Computed properties of KLaBr4 (P4/mmm)

This crystal was modelled from KAcBr4 (P4/mmm) by replacing Ac by La.

Our DFT code relaxed the cell in HSE06, with our DFT code's soft PAW datasets, plane waves to 420 eV, Gaussian smearing of 0.02 eV. A copy was also relaxed with r2SCAN (our DFT code), r2SCAN+D3(BJ)-ATM+SOC (our DFT code) and the machine-learned potential PET-OMAD-S.

Computing times, on virtual CPUs of a shared AMD EPYC server
Method | k-points | One run
HSE06 (our DFT code) | 5×5×3 | 26 s on 2 CPUs
HSE06 (VASP) | 3×3×2 | not given
r2SCAN (our DFT code) | 5×5×3 | 16 s on 1 CPU
r2SCAN+D3(BJ)-ATM+SOC (our DFT code) | 5×5×3 | 24 s on 1 CPU
DD-RSH-CAM (our DFT code) | 3×3×2 | 28 s on 1 CPU
PET-OMAD-S | n/a | under 1 s on 1 CPU
One run is the wall time to compute the 6-atom cell from scratch, at fixed geometry with those k-points, plus any analysis of its bands, orbitals and charges, which differs between methods. One run of DD-RSH-CAM (our DFT code) leaves out the run for its permittivity. Semilocal runs correct the energies, forces and stresses of HSE06 (VASP) for a coarse k-mesh, and a single run's time leaves them out.

The formation energy's elemental references include the Br2 molecule.

The crystal is tetragonal (P4/mmm). Its primitive cell in fractional coordinates:
a, b, c = 5.152, 5.152, 7.838 Å; α, β, γ = 90°, 90°, 90°
K 0 0 0
Br 0 0.5 0.2769
Br 0 0.5 0.7231
Br 0.5 0 0.2769
Br 0.5 0 0.7231
La 0.5 0.5 0.5

K has 8 Br at 3.37 Å; La has 8 Br at 3.11 Å.

Property | HSE06 | r2SCAN | r2SCAN+D3(BJ)-ATM+SOC | PET-OMAD-S
Band gap (eV) | 4.12 | 3.02 | 2.97 | n/a
Formation energy (eV/atom) | −2.148 | −2.286 | −2.351 | −1.831
Volume per atom (Å³) | 34.67 | 34.34 | 33.69 | 33.69
Bulk modulus (GPa) | n/a | n/a | n/a | 41
Harmonic-mean electron mass (m_e) | 1.084 | n/a | n/a | n/a
Harmonic-mean hole mass (m_e) | 0.91 | 0.95 | 0.93 | n/a

In HSE06 the gap is indirect; the conduction edge is mainly La d. The hybrid DD-RSH-CAM in our DFT code disagrees on the band gap, giving 5.45 eV.

At 0 K, PBEsol in the program GPAW finds no imaginary vibration at the zone centre, though PET-OMAD-S finds it unstable, with imaginary vibration in a supercell of 48 atoms (down to 35i cm⁻¹).